Relaxed structures: In4Al3P5Sb2

In In4Al3P5Sb2, one Sb atom in 4 (next to 3 Al and 1 In) was replaced by S, As or Te. All runs used one cell of 28 atoms, in which the atoms and the lattice relaxed.

S substituting for Sb (next to 3 Al and 1 In) in In4Al3P5Sb2 (Cm), 1 in 4, relaxed in r2SCAN:
28
Lattice="-0.003 -8.2809 0.0018 -8.9547 2.067 0.018 3.7918 4.1438 -9.5256" pbc="T T T"
In -5.044 -2.064 -9.352
In -5.147 2.065 -9.391
Sb -0.425 -2.071 -8.341
S -0.51 2.067 -8.207
Al -1.927 0.1 -8.057
Al -1.912 4.036 -8.052
P 2.735 -4.171 -7.058
P 2.707 0.033 -7.071
Al 1.441 2.074 -6.685
Al 1.568 -2.073 -6.619
P -3.025 0.022 -5.967
P -2.984 -4.165 -5.944
Al -4.236 -2.094 -5.71
Al -4.284 2.091 -5.693
P 0.403 2.068 -4.574
P 0.435 -2.063 -4.531
In -1.032 -4.127 -4.234
In -1.063 -0.008 -4.241
Sb -5.077 -2.068 -3.206
Sb -5.11 2.064 -3.207
In -6.803 -4.13 -2.673
In -6.797 -0.014 -2.632
P -1.705 -4.13 -1.741
P -1.629 -0.003 -1.714
In -3.071 -6.226 -1.355
In -3.094 -2.046 -1.27
P -7.418 -4.097 -0.172
P -7.421 -0.051 -0.149

S substituting for Sb (next to 3 Al and 1 In) in In4Al3P5Sb2 (Cm), 1 in 4, relaxed in PBEsol (doubtful: it relaxed to a cell whose proportions differ from the given one's by over 8%):
28
Lattice="-0.0049 -8.3026 0.0029 -8.8771 2.0703 0.0013 3.7429 4.1569 -9.4421" pbc="T T T"
In -5.002 -2.072 -9.271
In -5.117 2.073 -9.315
Sb -0.434 -2.074 -8.251
S -0.485 2.073 -8.193
Al -1.908 0.109 -8.007
Al -1.885 4.041 -7.998
P 2.69 -4.185 -6.988
P 2.655 0.038 -7.004
Al 1.423 2.083 -6.626
Al 1.567 -2.078 -6.548
P -2.969 -4.186 -5.9
P -3.018 0.031 -5.928
Al -4.181 -2.101 -5.702
Al -4.252 2.099 -5.67
P 0.407 -2.065 -4.482
P 0.363 2.074 -4.523
In -1.04 -4.13 -4.196
In -1.077 -0.012 -4.21
Sb -5.052 -2.071 -3.207
Sb -5.07 2.062 -3.188
In -6.749 -4.148 -2.673
In -6.752 -0.01 -2.619
P -1.712 -4.135 -1.712
P -1.623 -0.012 -1.685
In -3.046 -6.246 -1.333
In -3.084 -2.048 -1.277
P -7.365 -4.107 -0.19
P -7.361 -0.057 -0.154

As substituting for Sb (next to 3 Al and 1 In) in In4Al3P5Sb2 (Cm), 1 in 4, relaxed in r2SCAN:
28
Lattice="0.0001 -8.2941 -0.0003 -9.0124 2.0737 -0.0121 3.782 4.1467 -9.4599" pbc="T T T"
In -5.165 -2.072 -9.353
In -5.221 2.071 -9.37
Sb -0.466 -2.074 -8.284
As -0.473 2.073 -8.265
Al -1.959 0.095 -8.065
Al -1.953 4.051 -8.055
P 2.761 -4.166 -6.989
P 2.746 0.019 -6.995
Al 1.442 2.074 -6.654
Al 1.557 -2.074 -6.588
P -3.009 -4.165 -5.922
P -3.026 0.018 -5.933
Al -4.267 -2.085 -5.679
Al -4.301 2.085 -5.661
P 0.433 -2.073 -4.496
P 0.401 2.073 -4.513
In -1.049 -4.135 -4.215
In -1.056 -0.012 -4.218
Sb -5.126 -2.067 -3.188
Sb -5.154 2.067 -3.189
In -6.844 -4.138 -2.671
In -6.85 -0.009 -2.635
P -1.745 -4.12 -1.733
P -1.711 -0.028 -1.717
In -3.102 -6.228 -1.347
In -3.177 -2.066 -1.229
P -7.51 -4.122 -0.201
P -7.51 -0.025 -0.175

As substituting for Sb (next to 3 Al and 1 In) in In4Al3P5Sb2 (Cm), 1 in 4, relaxed in PBEsol (doubtful: it relaxed to a cell whose proportions differ from the given one's by over 8%):
28
Lattice="0 -8.2655 -0.0002 -8.9817 2.0663 -0.01 3.7713 4.1325 -9.4145" pbc="T T T"
In -5.148 -2.065 -9.309
In -5.204 2.064 -9.326
Sb -0.458 -2.066 -8.239
As -0.461 2.066 -8.226
Al -1.947 0.096 -8.027
Al -1.94 4.036 -8.016
P 2.752 -4.152 -6.961
P 2.738 0.02 -6.967
Al 1.563 -2.067 -6.55
Al 1.446 2.067 -6.617
P -2.994 -4.15 -5.888
P -3.014 0.018 -5.9
Al -4.245 -2.078 -5.658
Al -4.282 2.078 -5.636
P 0.43 -2.065 -4.468
P 0.396 2.065 -4.484
In -1.044 -4.12 -4.196
In -1.054 -0.012 -4.2
Sb -5.112 -2.062 -3.175
Sb -5.14 2.061 -3.17
In -6.828 -4.123 -2.652
In -6.831 -0.01 -2.615
P -1.742 -4.105 -1.728
P -1.707 -0.028 -1.713
In -3.089 -6.207 -1.339
In -3.165 -2.059 -1.226
P -7.491 -4.108 -0.197
P -7.491 -0.025 -0.17

Te substituting for Sb (next to 3 Al and 1 In) in In4Al3P5Sb2 (Cm), 1 in 4, relaxed in r2SCAN:
28
Lattice="-0.0072 -8.4568 0.0028 -8.9896 2.1064 -0.0246 3.7644 4.235 -9.5044" pbc="T T T"
In -5.201 -2.117 -9.386
In -5.216 2.116 -9.394
Sb -0.446 -2.113 -8.318
Te -0.476 2.113 -8.328
Al -2.086 -0.066 -8.069
Al -2.077 4.295 -8.066
P 2.737 -4.226 -6.997
P 2.733 0.006 -7.004
Al 1.581 -2.111 -6.584
Al 1.643 2.12 -6.543
P -3.055 -4.239 -5.919
P -3.064 0.008 -5.927
Al -4.258 -2.122 -5.711
Al -4.271 2.12 -5.708
P 0.415 -2.112 -4.516
P 0.407 2.114 -4.526
In -1.025 -4.221 -4.272
In -1.03 -0.003 -4.28
Sb -5.191 -2.117 -3.233
Sb -5.158 2.108 -3.23
In -6.84 -4.246 -2.662
In -6.841 0.012 -2.657
P -1.706 -4.245 -1.761
P -1.691 0.014 -1.76
In -3.055 -2.111 -1.497
In -3.114 -6.345 -1.382
P -7.549 -4.226 -0.196
P -7.54 -0.018 -0.192

Te substituting for Sb (next to 3 Al and 1 In) in In4Al3P5Sb2 (Cm), 1 in 4, relaxed in PBEsol (doubtful: it relaxed to a cell whose proportions differ from the given one's by over 8%):
28
Lattice="-0.0072 -8.4341 0.0046 -8.9456 2.1007 -0.0196 3.7517 4.2257 -9.4528" pbc="T T T"
In -5.166 -2.109 -9.332
In -5.187 2.113 -9.343
Sb -0.424 -2.106 -8.265
Te -0.461 2.109 -8.274
Al -2.062 -0.065 -8.019
Al -2.053 4.287 -8.017
P 2.724 -4.212 -6.966
P 2.719 0.007 -6.975
Al 1.594 -2.104 -6.536
Al 1.649 2.116 -6.498
P -3.037 -4.228 -5.873
P -3.048 0.011 -5.883
Al -4.225 -2.115 -5.689
Al -4.242 2.116 -5.683
P 0.41 -2.105 -4.483
P 0.399 2.109 -4.491
In -1.025 -0.004 -4.255
In -1.018 -4.207 -4.247
Sb -5.172 -2.11 -3.221
Sb -5.138 2.1 -3.214
In -6.807 -4.235 -2.64
In -6.811 0.011 -2.631
P -1.704 -4.232 -1.754
P -1.684 0.013 -1.752
In -3.047 -2.103 -1.482
In -3.098 -6.329 -1.375
P -7.517 -4.213 -0.191
P -7.509 -0.02 -0.184
